Relaxed structures: Ag3Cu2Al3

One point defect at a time was put into Ag3Cu2Al3: Al vacancy (next to 6 Ag and 6 Al); Cu-on-Al antisite (next to 3 Ag and 9 Al); Al-on-Cu antisite (next to 3 Ag and 9 Cu). The perfect cell has 32 atoms. Its lattice was held, and the atoms relaxed.

A neutral Al vacancy (next to 6 Ag and 6 Al) in Ag3Cu2Al3 (P3m1), 32-atom cell, relaxed in r2SCAN:
{"group": "P3m1", "cell": {"a": 5.687, "c": 17.453}, "sites": [["Ag", "1a", 0, 0, 0.736], ["Ag", "1b", "1/3", "2/3", 0.1282], ["Ag", "1c", "2/3", "1/3", 0.8751], ["Ag", "3d", 0.1658, 0.3316, 0.8752], ["Ag", "3d", 0.3321, 0.1661, 0.1284], ["Ag", "3d", 0.5002, 0.0005, 0.7343], ["Al", "1a", 0, 0, 0.2585], ["Al", "1c", "2/3", "1/3", 0.3909], ["Al", "3d", 0.1669, 0.3337, 0.3895], ["Al", "3d", 0.5004, 0.0009, 0.2598], ["Al", "3d", 0.5005, 0.001, 0.0008], ["Cu", "1a", 0, 0, 0.5005], ["Cu", "1b", "1/3", "2/3", 0.6112], ["Cu", "3d", 0.0019, 0.501, 0.5015], ["Cu", "3d", 0.3298, 0.1649, 0.6106]]}

A neutral Al vacancy (next to 6 Ag and 6 Al) in Ag3Cu2Al3 (P3m1), 32-atom cell, relaxed in PBEsol:
{"group": "P3m1", "cell": {"a": 5.672, "c": 17.302}, "sites": [["Ag", "1a", 0, 0, 0.7367], ["Ag", "1b", "1/3", "2/3", 0.1266], ["Ag", "1c", "2/3", "1/3", 0.8746], ["Ag", "3d", 0.1657, 0.3313, 0.8747], ["Ag", "3d", 0.3319, 0.166, 0.1269], ["Ag", "3d", 0.5002, 0.0004, 0.7354], ["Al", "1a", 0, 0, 0.2569], ["Al", "1c", "2/3", "1/3", 0.3916], ["Al", "3d", 0.1668, 0.3336, 0.3902], ["Al", "3d", 0.5004, 0.0008, 0.9995], ["Al", "3d", 0.5005, 0.001, 0.2582], ["Cu", "1a", 0, 0, 0.5019], ["Cu", "1b", "1/3", "2/3", 0.6129], ["Cu", "3d", 0.0021, 0.501, 0.5028], ["Cu", "3d", 0.3308, 0.1654, 0.6123]]}

A neutral Cu-on-Al antisite (next to 3 Ag and 9 Al) in Ag3Cu2Al3 (P3m1), 32-atom cell, relaxed in r2SCAN:
{"group": "P3m1", "cell": {"a": 5.687, "c": 17.453}, "sites": [["Ag", "1a", 0, 0, 0.7315], ["Ag", "1b", "1/3", "2/3", 0.1314], ["Ag", "1c", "2/3", "1/3", 0.8726], ["Ag", "3d", 0.0001, 0.5, 0.7332], ["Ag", "3d", 0.1665, 0.333, 0.8725], ["Ag", "3d", 0.3317, 0.1659, 0.1335], ["Al", "1a", 0, 0, 0.0019], ["Al", "1c", "2/3", "1/3", 0.3899], ["Al", "3d", 0.1658, 0.3315, 0.388], ["Al", "3d", 0.5002, 0.0003, 0.2603], ["Al", "3d", 0.5004, 0.0007, 0.0015], ["Cu", "1a", 0, 0, 0.2711], ["Cu", "1a", 0, 0, 0.5004], ["Cu", "1b", "1/3", "2/3", 0.6095], ["Cu", "3d", 0.0031, 0.5016, 0.4994], ["Cu", "3d", 0.3388, 0.1694, 0.6088]]}

A neutral Cu-on-Al antisite (next to 3 Ag and 9 Al) in Ag3Cu2Al3 (P3m1), 32-atom cell, relaxed in PBEsol:
{"group": "P3m1", "cell": {"a": 5.672, "c": 17.302}, "sites": [["Ag", "1a", 0, 0, 0.7325], ["Ag", "1b", "1/3", "2/3", 0.1299], ["Ag", "1c", "2/3", "1/3", 0.8723], ["Ag", "3d", 0, 0.5, 0.7341], ["Ag", "3d", 0.1665, 0.333, 0.8722], ["Ag", "3d", 0.3315, 0.1658, 0.1323], ["Al", "1a", 0, 0, 0.0008], ["Al", "1c", "2/3", "1/3", 0.3906], ["Al", "3d", 0.1657, 0.3314, 0.3884], ["Al", "3d", 0.5001, 0.0002, 0.259], ["Al", "3d", 0.5004, 0.0009, 0.0004], ["Cu", "1a", 0, 0, 0.2701], ["Cu", "1a", 0, 0, 0.5015], ["Cu", "1b", "1/3", "2/3", 0.611], ["Cu", "3d", 0.0036, 0.5018, 0.5005], ["Cu", "3d", 0.3384, 0.1692, 0.6103]]}

A neutral Al-on-Cu antisite (next to 3 Ag and 9 Cu) in Ag3Cu2Al3 (P3m1), 32-atom cell, relaxed in r2SCAN:
{"group": "P3m1", "cell": {"a": 5.687, "c": 17.453}, "sites": [["Ag", "1a", 0, 0, 0.7333], ["Ag", "1b", "1/3", "2/3", 0.131], ["Ag", "1c", "2/3", "1/3", 0.8736], ["Ag", "3d", 0.1666, 0.3331, 0.8733], ["Ag", "3d", 0.3334, 0.1667, 0.1309], ["Ag", "3d", 0.5006, 0.0011, 0.7352], ["Al", "1a", 0, 0, 0.0007], ["Al", "1a", 0, 0, 0.2605], ["Al", "1b", "1/3", "2/3", 0.6116], ["Al", "1c", "2/3", "1/3", 0.3887], ["Al", "3d", 0.0002, 0.5001, 0.0009], ["Al", "3d", 0.0002, 0.5001, 0.2604], ["Al", "3d", 0.1662, 0.3324, 0.3895], ["Cu", "1a", 0, 0, 0.501], ["Cu", "3d", 0.3395, 0.1697, 0.6099], ["Cu", "3d", 0.5002, 0.0004, 0.4999]]}

A neutral Al-on-Cu antisite (next to 3 Ag and 9 Cu) in Ag3Cu2Al3 (P3m1), 32-atom cell, relaxed in PBEsol:
{"group": "P3m1", "cell": {"a": 5.672, "c": 17.302}, "sites": [["Ag", "1a", 0, 0, 0.734], ["Ag", "1b", "1/3", "2/3", 0.1297], ["Ag", "1c", "2/3", "1/3", 0.8734], ["Ag", "3d", 0.1665, 0.3331, 0.8729], ["Ag", "3d", 0.3333, 0.1667, 0.1296], ["Ag", "3d", 0.5006, 0.0012, 0.7359], ["Al", "1a", 0, 0, 0.2593], ["Al", "1a", 0, 0, 0.9996], ["Al", "1b", "1/3", "2/3", 0.6132], ["Al", "1c", "2/3", "1/3", 0.389], ["Al", "3d", 0.0003, 0.5002, 0.2591], ["Al", "3d", 0.0003, 0.5002, 0.9998], ["Al", "3d", 0.1662, 0.3324, 0.3903], ["Cu", "1a", 0, 0, 0.5022], ["Cu", "3d", 0.3388, 0.1694, 0.6113], ["Cu", "3d", 0.5008, 0.0016, 0.501]]}
